Relaxed structures: V3Ge

In V3Ge, one V atom in 24 was replaced by Ca or As. All runs used one cell of 32 atoms, in which the atoms and the lattice relaxed.

Ca substituting for V in V3Ge (Pm-3n), 1 in 24, relaxed in r2SCAN:
{"group": "I-4m2", "cell": {"a": 9.605, "c": 9.489}, "sites": [["Ca", "2d", 0, 0.5, 0.75], ["Ge", "8i", 0, 0.2391, 0.8777], ["Ge", "8i", 0, 0.2467, 0.3719], ["V", "2a", 0, 0, 0], ["V", "2b", 0, 0, 0.5], ["V", "2c", 0, 0.5, 0.25], ["V", "4e", 0, 0, 0.2508], ["V", "4f", 0, 0.5, 0.0218], ["V", "16j", 0.1269, 0.2511, 0.1261], ["V", "16j", 0.1272, 0.2415, 0.6177]]}

Ca substituting for V in V3Ge (Pm-3n), 1 in 24, relaxed in PBEsol:
{"group": "I-4m2", "cell": {"a": 9.533, "c": 9.436}, "sites": [["Ca", "2d", 0, 0.5, 0.75], ["Ge", "8i", 0, 0.2398, 0.8783], ["Ge", "8i", 0, 0.2469, 0.372], ["V", "2a", 0, 0, 0], ["V", "2b", 0, 0, 0.5], ["V", "2c", 0, 0.5, 0.25], ["V", "4e", 0, 0, 0.2503], ["V", "4f", 0, 0.5, 0.0209], ["V", "16j", 0.127, 0.2423, 0.6182], ["V", "16j", 0.1273, 0.2506, 0.1261]]}

Ca substituting for V in V3Ge (Pm-3n), 1 in 24, relaxed in HSE06:
{"group": "I-4m2", "cell": {"a": 9.584, "c": 9.425}, "sites": [["Ca", "2d", 0, 0.5, 0.75], ["Ge", "8i", 0, 0.2376, 0.8768], ["Ge", "8i", 0, 0.2459, 0.371], ["V", "2a", 0, 0, 0], ["V", "2b", 0, 0, 0.5], ["V", "2c", 0, 0.5, 0.25], ["V", "4e", 0, 0, 0.2514], ["V", "4f", 0, 0.5, 0.0255], ["V", "16j", 0.127, 0.2521, 0.126], ["V", "16j", 0.1274, 0.2404, 0.6157]]}

As substituting for V in V3Ge (Pm-3n), 1 in 24, relaxed in r2SCAN:
{"group": "I-4m2", "cell": {"a": 9.512, "c": 9.454}, "sites": [["As", "2d", 0, 0.5, 0.75], ["Ge", "8i", 0, 0.2368, 0.8814], ["Ge", "8i", 0, 0.2491, 0.3748], ["V", "2a", 0, 0, 0], ["V", "2b", 0, 0, 0.5], ["V", "2c", 0, 0.5, 0.25], ["V", "4e", 0, 0, 0.2524], ["V", "4f", 0, 0.5, 0.0054], ["V", "16j", 0.1256, 0.2492, 0.6247], ["V", "16j", 0.126, 0.251, 0.1249]]}

As substituting for V in V3Ge (Pm-3n), 1 in 24, relaxed in PBEsol:
{"group": "I-4m2", "cell": {"a": 9.452, "c": 9.399}, "sites": [["As", "2d", 0, 0.5, 0.75], ["Ge", "8i", 0, 0.2374, 0.8812], ["Ge", "8i", 0, 0.2489, 0.3747], ["V", "2a", 0, 0, 0], ["V", "2b", 0, 0, 0.5], ["V", "2c", 0, 0.5, 0.25], ["V", "4e", 0, 0, 0.2524], ["V", "4f", 0, 0.5, 0.0064], ["V", "16j", 0.1255, 0.2496, 0.6246], ["V", "16j", 0.1262, 0.2507, 0.1247]]}

As substituting for V in V3Ge (Pm-3n), 1 in 24, relaxed in HSE06:
{"group": "I-4m2", "cell": {"a": 9.474, "c": 9.41}, "sites": [["As", "2d", 0, 0.5, 0.75], ["Ge", "8i", 0, 0.2365, 0.8817], ["Ge", "8i", 0, 0.2489, 0.3749], ["V", "2a", 0, 0, 0], ["V", "2b", 0, 0, 0.5], ["V", "2c", 0, 0.5, 0.25], ["V", "4e", 0, 0, 0.2519], ["V", "4f", 0, 0.5, 0.0056], ["V", "16j", 0.1258, 0.2488, 0.6242], ["V", "16j", 0.126, 0.2512, 0.125]]}
